Relaxed structures: Sc4PtNi3

Films of Sc4PtNi3 with (11-20) faces were cut to different thicknesses. Each has the bulk's composition, and bare surfaces. Indices refer to the conventional cell of the ordered crystal (R-3m). On the cubic axes of the simpler crystal in which Ni and Pt aren't told apart, (11-20) is of the type {110}. The in-plane lattice was held at the bulk's, and all atoms relaxed.

Sc4PtNi3 (R-3m), relaxed in PBEsol:
{"group": "R-3m", "cell": {"a": 4.47, "c": 21.885}, "sites": [["Ni", "3a", 0, 0, 0], ["Ni", "6c", 0, 0, 0.2493], ["Pt", "3b", 0, 0, 0.5], ["Sc", "6c", 0, 0, 0.1222], ["Sc", "6c", 0, 0, 0.3724]]}

The (11-20) surface of Sc4PtNi3 (R-3m), 4.5 Å film, relaxed in r2SCAN:
16
Lattice="7.8007 0.0012 0 -2.6017 7.3545 0 0 0 15.2351" pbc="T T F"
Sc 6.526 0.984 6.424
Sc 3.94 2.815 6.448
Sc 1.259 4.54 6.448
Sc -1.327 6.372 6.424
Pt 3.9 0.001 6.7
Ni 1.31 1.768 6.847
Ni 3.89 5.588 6.847
Ni -1.301 3.677 6.907
Ni 0 0 8.328
Ni 5.19 1.911 8.388
Ni 0.009 5.445 8.388
Pt 2.6 3.678 8.535
Sc 2.56 0.863 8.787
Sc -0.026 2.695 8.811
Sc 5.226 4.661 8.811
Sc 2.639 6.493 8.787

The (11-20) surface of Sc4PtNi3 (R-3m), 4.5 Å film, relaxed in PBEsol:
16
Lattice="7.7382 -0.0001 0 -2.5821 7.2991 0 0 0 15.2351" pbc="T T F"
Sc 6.475 0.972 6.427
Sc 3.907 2.791 6.443
Sc 1.249 4.508 6.443
Sc -1.319 6.327 6.427
Pt 3.869 0 6.713
Ni 1.307 1.755 6.86
Ni -1.291 3.65 6.909
Ni 3.849 5.544 6.86
Ni 0 0 8.326
Ni 5.14 1.894 8.375
Ni 0.016 5.405 8.375
Pt 2.578 3.649 8.522
Sc 2.54 0.858 8.792
Sc -0.028 2.678 8.808
Sc 5.184 4.621 8.808
Sc 2.616 6.441 8.792

The (11-20) surface of Sc4PtNi3 (R-3m), 6.7 Å film, relaxed in r2SCAN:
24
Lattice="7.8007 0.0012 0 -2.6017 7.3545 0 0 0 17.4702" pbc="T T F"
Sc 6.538 0.946 6.465
Sc 3.939 2.791 6.455
Sc 1.261 4.565 6.455
Sc -1.339 6.41 6.465
Pt 3.9 0.001 6.611
Ni 1.301 1.804 6.745
Ni 3.898 5.552 6.745
Ni -1.301 3.677 6.781
Ni 0 0 8.735
Sc 2.577 0.878 8.735
Ni 5.225 1.938 8.735
Sc -0.024 2.717 8.735
Pt 2.6 3.678 8.735
Sc 5.223 4.639 8.735
Ni -0.026 5.417 8.735
Sc 2.622 6.478 8.735
Ni 1.301 1.804 10.726
Ni -1.301 3.677 10.69
Ni 3.898 5.552 10.726
Pt 3.9 0.001 10.859
Sc 6.538 0.946 11.006
Sc 3.939 2.791 11.015
Sc 1.261 4.565 11.015
Sc -1.339 6.41 11.006

The (11-20) surface of Sc4PtNi3 (R-3m), 6.7 Å film, relaxed in PBEsol:
24
Lattice="7.7382 -0.0001 0 -2.5821 7.2991 0 0 0 17.4702" pbc="T T F"
Sc 6.488 0.941 6.483
Sc 3.91 2.772 6.47
Sc 1.246 4.527 6.47
Sc -1.332 6.358 6.483
Pt 3.869 0 6.621
Ni 1.301 1.788 6.758
Ni -1.291 3.65 6.788
Ni 3.855 5.511 6.758
Ni 0 0 8.735
Sc 2.558 0.87 8.735
Ni 5.164 1.921 8.735
Sc -0.025 2.696 8.735
Pt 2.578 3.649 8.735
Sc 5.181 4.603 8.735
Ni -0.008 5.378 8.735
Sc 2.598 6.429 8.735
Ni 1.301 1.788 10.712
Ni -1.291 3.65 10.682
Ni 3.855 5.511 10.712
Pt 3.869 0 10.85
Sc 6.488 0.941 10.987
Sc 3.91 2.772 11
Sc 1.246 4.527 11
Sc -1.332 6.358 10.987

The (11-20) surface of Sc4PtNi3 (R-3m), 8.9 Å film, relaxed in r2SCAN:
32
Lattice="7.8007 0.0012 0 -2.6017 7.3545 0 0 0 19.7053" pbc="T T F"
Sc 3.944 2.797 6.43
Sc 1.255 4.559 6.43
Sc 6.537 0.955 6.457
Sc -1.338 6.4 6.457
Pt 3.9 0.001 6.659
Ni 1.285 1.808 6.784
Ni -1.301 3.677 6.811
Ni 3.914 5.548 6.784
Ni 0 0 8.604
Ni 5.19 1.899 8.618
Ni 0.009 5.457 8.618
Pt 2.6 3.678 8.663
Sc 2.562 0.89 8.756
Sc -0.037 2.731 8.771
Sc 5.236 4.625 8.771
Sc 2.637 6.466 8.756
Sc 6.537 0.948 10.934
Sc 3.938 2.788 10.949
Sc 1.261 4.567 10.949
Sc -1.338 6.408 10.934
Pt 3.9 0.001 11.042
Ni 1.31 1.78 11.087
Ni -1.301 3.677 11.102
Ni 3.889 5.576 11.087
Ni 0 0 12.894
Ni 5.215 1.871 12.922
Ni -0.015 5.485 12.922
Pt 2.6 3.678 13.046
Sc -0.037 2.723 13.249
Sc 5.236 4.633 13.249
Sc 2.556 0.881 13.275
Sc 2.643 6.475 13.275

The (11-20) surface of Sc4PtNi3 (R-3m), 8.9 Å film, relaxed in PBEsol:
32
Lattice="7.7382 -0.0001 0 -2.5821 7.2991 0 0 0 19.7053" pbc="T T F"
Sc 3.913 2.775 6.446
Sc 1.243 4.524 6.446
Sc 6.484 0.948 6.477
Sc -1.328 6.351 6.477
Pt 3.869 0 6.678
Ni 1.285 1.794 6.808
Ni -1.291 3.65 6.832
Ni 3.871 5.505 6.808
Ni 0 0 8.593
Ni 5.133 1.882 8.609
Ni 0.023 5.417 8.609
Pt 2.578 3.649 8.659
Sc 2.541 0.881 8.77
Sc -0.04 2.709 8.783
Sc 5.196 4.59 8.783
Sc 2.616 6.418 8.77
Sc 6.487 0.941 10.922
Sc 3.907 2.769 10.935
Sc 1.25 4.53 10.935
Sc -1.331 6.358 10.922
Pt 3.869 0 11.046
Ni 1.314 1.768 11.096
Ni -1.291 3.65 11.112
Ni 3.842 5.531 11.096
Ni 0 0 12.873
Ni 5.162 1.855 12.898
Ni -0.006 5.444 12.898
Pt 2.578 3.649 13.028
Sc -0.037 2.702 13.228
Sc 5.193 4.597 13.228
Sc 2.534 0.874 13.26
Sc 2.622 6.425 13.26

The (11-20) surface of Sc4PtNi3 (R-3m), 11.2 Å film, relaxed in r2SCAN:
40
Lattice="7.8007 0.0012 0 -2.6017 7.3545 0 0 0 21.9404" pbc="T T F"
Sc 6.536 0.956 6.442
Sc 3.942 2.796 6.428
Sc 1.257 4.56 6.428
Sc -1.337 6.4 6.442
Pt 3.9 0.001 6.62
Ni 1.285 1.815 6.752
Ni -1.301 3.677 6.788
Ni 3.914 5.541 6.752
Ni 0 0 8.618
Ni 5.212 1.903 8.65
Ni -0.013 5.453 8.65
Sc 2.56 0.888 8.721
Pt 2.6 3.678 8.684
Sc 2.639 6.468 8.721
Sc -0.035 2.727 8.755
Sc 5.234 4.629 8.755
Pt 3.9 0.001 10.97
Sc 6.548 0.93 10.97
Ni 1.322 1.82 10.97
Sc 3.944 2.776 10.97
Ni -1.301 3.677 10.97
Sc 1.255 4.579 10.97
Ni 3.877 5.535 10.97
Sc -1.349 6.426 10.97
Sc 2.56 0.888 13.219
Sc -0.035 2.727 13.186
Sc 5.234 4.629 13.186
Sc 2.639 6.468 13.219
Ni 0 0 13.323
Ni 5.212 1.903 13.291
Pt 2.6 3.678 13.256
Ni -0.013 5.453 13.291
Ni 1.285 1.815 15.188
Ni -1.301 3.677 15.153
Ni 3.914 5.541 15.188
Pt 3.9 0.001 15.32
Sc 6.536 0.956 15.499
Sc 3.942 2.796 15.512
Sc 1.257 4.56 15.512
Sc -1.337 6.4 15.499

The (11-20) surface of Sc4PtNi3 (R-3m), 11.2 Å film, relaxed in PBEsol:
40
Lattice="7.7382 -0.0001 0 -2.5821 7.2991 0 0 0 21.9404" pbc="T T F"
Sc 6.483 0.948 6.468
Sc 3.911 2.774 6.453
Sc 1.245 4.525 6.453
Sc -1.327 6.351 6.468
Pt 3.869 0 6.649
Ni 1.283 1.802 6.783
Ni -1.291 3.65 6.817
Ni 3.873 5.497 6.783
Ni 0 0 8.611
Sc 2.538 0.879 8.741
Ni 5.154 1.886 8.658
Pt 2.578 3.649 8.691
Ni 0.002 5.413 8.658
Sc 2.618 6.42 8.741
Sc -0.037 2.705 8.773
Sc 5.193 4.594 8.773
Pt 3.869 0 10.97
Sc 6.499 0.922 10.97
Ni 1.324 1.813 10.97
Sc 3.915 2.757 10.97
Ni -1.291 3.65 10.97
Sc 1.241 4.542 10.97
Ni 3.832 5.486 10.97
Sc -1.343 6.377 10.97
Sc 2.538 0.879 13.199
Sc -0.037 2.705 13.167
Pt 2.578 3.649 13.249
Sc 5.193 4.594 13.167
Sc 2.618 6.42 13.199
Ni 0 0 13.329
Ni 5.154 1.886 13.282
Ni 0.002 5.413 13.282
Ni -1.291 3.65 15.124
Ni 1.283 1.802 15.157
Ni 3.873 5.497 15.157
Pt 3.869 0 15.292
Sc 6.483 0.948 15.472
Sc 3.911 2.774 15.487
Sc 1.245 4.525 15.487
Sc -1.327 6.351 15.472
